Relaxed structures: AgAuNiSn

In AgAuNiSn, every Sn atom was replaced by In, Sb or Bi. Each began in the structure of AgAuNiSn, and the atoms and the lattice relaxed within its symmetry.

AgAuNiSn (P3m1), unstable to distortion according to a learned potential, relaxed in PBEsol (our DFT code):
{"group": "P3m1", "cell": {"a": 3.079, "c": 8.279}, "sites": [["Ag", "1b", "1/3", "2/3", 0.5197], ["Au", "1a", 0, 0, 0.2505], ["Ni", "1a", 0, 0, 0.7563], ["Sn", "1b", "1/3", "2/3", 0.9735]]}

AgAuNiSn (P3m1), unstable to distortion according to a learned potential, relaxed in rev-vdW-DF2 (VASP):
{"group": "P3m1", "cell": {"a": 3.157, "c": 8.184}, "sites": [["Ag", "1b", "1/3", "2/3", 0.5201], ["Au", "1a", 0, 0, 0.2501], ["Ni", "1a", 0, 0, 0.7568], ["Sn", "1b", "1/3", "2/3", 0.973]]}

AgAuNiSn (P3m1), unstable to distortion according to a learned potential, relaxed in HISS+SOC (our DFT code):
{"group": "P3m1", "cell": {"a": 3.143, "c": 8.159}, "sites": [["Ag", "1b", "1/3", "2/3", 0.5201], ["Au", "1a", 0, 0, 0.2437], ["Ni", "1a", 0, 0, 0.7649], ["Sn", "1b", "1/3", "2/3", 0.9713]]}

AgAuNiIn (P3m1), unstable to distortion according to a learned potential, relaxed in rev-vdW-DF2 (VASP):
{"group": "P3m1", "cell": {"a": 3.018, "c": 8.638}, "sites": [["Ag", "1b", "1/3", "2/3", 0.5192], ["Au", "1a", 0, 0, 0.2515], ["In", "1b", "1/3", "2/3", 0.9772], ["Ni", "1a", 0, 0, 0.7521]]}

AgAuNiIn (P3m1), unstable to distortion according to a learned potential, relaxed in r2SCAN (GPAW):
{"group": "P3m1", "cell": {"a": 3.025, "c": 8.595}, "sites": [["Ag", "1b", "1/3", "2/3", 0.5204], ["Au", "1a", 0, 0, 0.2498], ["In", "1b", "1/3", "2/3", 0.9762], ["Ni", "1a", 0, 0, 0.7536]]}

AgAuNiIn (P3m1), unstable to distortion according to a learned potential, relaxed in r2SCAN-L (VASP):
{"group": "P3m1", "cell": {"a": 3.049, "c": 8.656}, "sites": [["Ag", "1b", "1/3", "2/3", 0.5202], ["Au", "1a", 0, 0, 0.2505], ["In", "1b", "1/3", "2/3", 0.976], ["Ni", "1a", 0, 0, 0.7533]]}

AgAuNiIn (P3m1), unstable to distortion according to a learned potential, relaxed in HSE06 (our DFT code):
{"group": "P3m1", "cell": {"a": 3.017, "c": 8.681}, "sites": [["Ag", "1b", "1/3", "2/3", 0.5199], ["Au", "1a", 0, 0, 0.2483], ["In", "1b", "1/3", "2/3", 0.9747], ["Ni", "1a", 0, 0, 0.7571]]}

AgAuNiIn (P3m1), unstable to distortion according to a learned potential, relaxed in HISS+SOC (our DFT code):
{"group": "P3m1", "cell": {"a": 3.001, "c": 8.661}, "sites": [["Ag", "1b", "1/3", "2/3", 0.5196], ["Au", "1a", 0, 0, 0.2473], ["In", "1b", "1/3", "2/3", 0.9745], ["Ni", "1a", 0, 0, 0.7586]]}

AgAuNiSb (P3m1), unstable to distortion according to a learned potential, relaxed in rev-vdW-DF2 (VASP):
{"group": "P3m1", "cell": {"a": 3.135, "c": 8.522}, "sites": [["Ag", "1b", "1/3", "2/3", 0.5224], ["Au", "1a", 0, 0, 0.2636], ["Ni", "1a", 0, 0, 0.7521], ["Sb", "1b", "1/3", "2/3", 0.9619]]}

AgAuNiSb (P3m1), unstable to distortion according to a learned potential, relaxed in r2SCAN (GPAW):
{"group": "P3m1", "cell": {"a": 3.073, "c": 8.984}, "sites": [["Ag", "1b", "1/3", "2/3", 0.5264], ["Au", "1a", 0, 0, 0.2738], ["Ni", "1a", 0, 0, 0.7496], ["Sb", "1b", "1/3", "2/3", 0.9502]]}

AgAuNiSb (P3m1), unstable to distortion according to a learned potential, relaxed in r2SCAN-L (VASP):
{"group": "P3m1", "cell": {"a": 3.088, "c": 9.105}, "sites": [["Ag", "1b", "1/3", "2/3", 0.5267], ["Au", "1a", 0, 0, 0.2755], ["Ni", "1a", 0, 0, 0.749], ["Sb", "1b", "1/3", "2/3", 0.9488]]}

AgAuNiSb (P3m1), unstable to distortion according to a learned potential, relaxed in HSE06 (our DFT code):
{"group": "P3m1", "cell": {"a": 3.094, "c": 8.788}, "sites": [["Ag", "1b", "1/3", "2/3", 0.5239], ["Au", "1a", 0, 0, 0.2643], ["Ni", "1a", 0, 0, 0.7569], ["Sb", "1b", "1/3", "2/3", 0.9549]]}

AgAuNiSb (P3m1), unstable to distortion according to a learned potential, relaxed in HISS+SOC (our DFT code):
{"group": "P3m1", "cell": {"a": 3.08, "c": 8.776}, "sites": [["Ag", "1b", "1/3", "2/3", 0.5236], ["Au", "1a", 0, 0, 0.2634], ["Ni", "1a", 0, 0, 0.7586], ["Sb", "1b", "1/3", "2/3", 0.9544]]}

AgAuNiBi (P3m1), unstable to distortion according to a learned potential, relaxed in rev-vdW-DF2 (VASP):
{"group": "P3m1", "cell": {"a": 3.308, "c": 8.207}, "sites": [["Ag", "1b", "1/3", "2/3", 0.5218], ["Au", "1a", 0, 0, 0.2709], ["Bi", "1b", "1/3", "2/3", 0.9654], ["Ni", "1a", 0, 0, 0.7419]]}

AgAuNiBi (P3m1), unstable to distortion according to a learned potential, relaxed in HSE06 (our DFT code):
{"group": "P3m1", "cell": {"a": 3.263, "c": 8.442}, "sites": [["Ag", "1b", "1/3", "2/3", 0.5227], ["Au", "1a", 0, 0, 0.2695], ["Bi", "1b", "1/3", "2/3", 0.96], ["Ni", "1a", 0, 0, 0.7479]]}

AgAuNiBi (P3m1), unstable to distortion according to a learned potential, relaxed in HISS+SOC (our DFT code):
{"group": "P3m1", "cell": {"a": 3.215, "c": 8.628}, "sites": [["Ag", "1b", "1/3", "2/3", 0.5233], ["Au", "1a", 0, 0, 0.2722], ["Bi", "1b", "1/3", "2/3", 0.9559], ["Ni", "1a", 0, 0, 0.7486]]}
